Relaxed structures: SnGeSi

Biaxial strain was applied to SnGeSi in the (001) plane. Positive strain is tensile. Indices refer to the conventional cell of the ordered crystal (C2/m). The atoms and the rest of the lattice relaxed, so that the only stress is the imposed one.

SnGeSi (C2/m), -0.5% biaxial strain in the (001) plane, relaxed in PBEsol (GPAW):
{"group": "C2/m", "cell": {"a": 13.722, "b": 4.097, "c": 5.909, "beta": 114.96}, "sites": [["Ge", "4i", 0.0722, 0.5, 0.714], ["Si", "4i", 0.0708, 0, 0.9387], ["Sn", "4i", 0.2475, 0, 0.342]]}

SnGeSi (C2/m), +0.5% biaxial strain in the (001) plane, relaxed in PBEsol (GPAW):
{"group": "C2/m", "cell": {"a": 13.845, "b": 4.139, "c": 5.875, "beta": 115.03}, "sites": [["Ge", "4i", 0.0726, 0.5, 0.4302], ["Si", "4i", 0.0707, 0, 0.2023], ["Sn", "4i", 0.2481, 0, 0.1534]]}

SnGeSi (C2/m), +1% biaxial strain in the (001) plane, relaxed in PBEsol (GPAW):
{"group": "C2/m", "cell": {"a": 13.859, "b": 4.159, "c": 5.859, "beta": 114.63}, "sites": [["Ge", "4i", 0.0728, 0.5, 0.4301], ["Si", "4i", 0.0707, 0, 0.202], ["Sn", "4i", 0.2484, 0, 0.1535]]}

SnGeSi (C2/m), +1% biaxial strain in the (001) plane, other dimensions held, relaxed in PBEsol (GPAW):
{"group": "C2/m", "cell": {"a": 13.89, "b": 4.159, "c": 5.902, "beta": 114.93}, "sites": [["Ge", "4i", 0.0727, 0.5, 0.4303], ["Si", "4i", 0.0707, 0, 0.202], ["Sn", "4i", 0.2483, 0, 0.1531]]}
